Orthorhombic In5Al2PAs6 from first principles

The starting structure is that of InAs (F-43m), with 1/7 of the As replaced by P and 2/7 of the In replaced by Al in one ordered arrangement.

We optimised the atoms and lattice with plane-wave PBEsol in VASP, keeping the symmetry. We then ran the hybrid HSEsol (VASP) on the result. For comparison we relaxed it with the machine-learned potential PET-OMat-S+D3(BJ).

Computing times, on virtual CPUs of a shared server
Method | k-points | Work | Runs | Total CPU time
PBEsol (VASP) | 6×6×6 | 5 cells of 14 atoms, relaxed | 41 | 5.2 h
LAK (VASP) | 6×6×6 | 5 cells of 14 atoms, fixed geometry | 24 | 15 h
HSEsol (VASP) | 3×3×3 | 2 cells of 14 atoms, fixed geometry | 2 | 3.3 h
PET-OMat-S+D3(BJ) | n/a | 5 cells of 14 atoms, relaxed, some with phonons and elastic constants | 166 | 2 min
This crystal was computed as one of a series. A total includes any relaxation, mostly from another method's geometry, and further runs for band edges, spin states, other properties or references, whose cells and meshes can differ.

The formation energy's elemental references include orthorhombic P.

The crystal is orthorhombic (Imm2). Its primitive cell in POSCAR format:
In5Al2PAs6
1.0
-4.2035 0 0
0 -4.2035 0
-2.1018 2.1018 20.7619
Al P As In
2 1 6 5
Direct
0.9679 0.5321 0.0642
0.5329 0.9671 0.9342
0.7128 0.2872 0.5744
0.0004 0.9996 0.9992
0.4359 0.5641 0.1282
0.8605 0.1395 0.2791
0.2854 0.7146 0.4292
0.1402 0.8598 0.7195
0.5649 0.4351 0.8703
0.398 0.102 0.204
0.8229 0.6771 0.3542
0.2478 0.2522 0.5043
0.6777 0.8223 0.6445
0.1028 0.3972 0.7945

Al has 4 As at 2.49 to 2.50 Å.

Property | PBEsol | HSEsol | PET-OMat-S+D3(BJ)
Band gap (eV) | 0.24 | 1.01 | n/a
Formation energy (eV/atom) | −0.251 | n/a | −0.224
Volume per atom (Å³) | 26.20 | n/a | 26.35
Bulk modulus (GPa) | n/a | n/a | 60

The PBEsol gap is so narrow that the bands may be crossed or inverted.

At 0 K, PET-OMat-S+D3(BJ) finds no imaginary vibration in a supercell of 56 atoms.